Relaxed structures: HfZrAl4

One point defect at a time was put into HfZrAl4: Zr vacancy; Hf vacancy. The perfect cell has 24 atoms. Its lattice was held, and the atoms relaxed.

HfZrAl4 (F-43m), relaxed in MS-B86bl (VASP):
{"group": "F-43m", "cell": {"a": 7.494}, "sites": [["Al", "16e", 0.1251, 0.1251, 0.6251], ["Hf", "4a", 0, 0, 0], ["Zr", "4c", 0.25, 0.25, 0.25]]}

A neutral Zr vacancy in HfZrAl4 (F-43m), 24-atom cell, relaxed in r2SCAN (our DFT code):
{"group": "P-43m", "cell": {"a": 7.467}, "sites": [["Al", "4e", 0.376, 0.376, 0.376], ["Al", "12i", 0.1266, 0.1266, 0.3784], ["Hf", "4e", 0.2466, 0.2466, 0.7534], ["Zr", "3c", 0, 0.5, 0.5]]}

A neutral Zr vacancy in HfZrAl4 (F-43m), 24-atom cell, relaxed in PBEsol (our DFT code):
{"group": "P-43m", "cell": {"a": 7.437}, "sites": [["Al", "4e", 0.376, 0.376, 0.376], ["Al", "12i", 0.1265, 0.1265, 0.3781], ["Hf", "4e", 0.2471, 0.2471, 0.7529], ["Zr", "3c", 0, 0.5, 0.5]]}

A neutral Zr vacancy in HfZrAl4 (F-43m), 24-atom cell, relaxed in MS-B86bl (VASP):
{"group": "P-43m", "cell": {"a": 7.494}, "sites": [["Al", "4e", 0.376, 0.376, 0.376], ["Al", "12i", 0.1261, 0.1261, 0.3774], ["Hf", "4e", 0.2476, 0.2476, 0.7524], ["Zr", "3c", 0, 0.5, 0.5]]}

A neutral Hf vacancy in HfZrAl4 (F-43m), 24-atom cell, relaxed in r2SCAN (our DFT code):
{"group": "P-43m", "cell": {"a": 7.467}, "sites": [["Al", "4e", 0.3758, 0.3758, 0.6242], ["Al", "12i", 0.1276, 0.1276, 0.6204], ["Hf", "3c", 0, 0.5, 0.5], ["Zr", "4e", 0.2449, 0.2449, 0.2449]]}

A neutral Hf vacancy in HfZrAl4 (F-43m), 24-atom cell, relaxed in PBEsol (our DFT code):
{"group": "P-43m", "cell": {"a": 7.437}, "sites": [["Al", "4e", 0.3757, 0.3757, 0.6243], ["Al", "12i", 0.1274, 0.1274, 0.6209], ["Hf", "3c", 0, 0.5, 0.5], ["Zr", "4e", 0.2457, 0.2457, 0.2457]]}

A neutral Hf vacancy in HfZrAl4 (F-43m), 24-atom cell, relaxed in MS-B86bl (VASP):
{"group": "P-43m", "cell": {"a": 7.494}, "sites": [["Al", "4e", 0.3757, 0.3757, 0.6243], ["Al", "12i", 0.1272, 0.1272, 0.6214], ["Hf", "3c", 0, 0.5, 0.5], ["Zr", "4e", 0.2461, 0.2461, 0.2461]]}
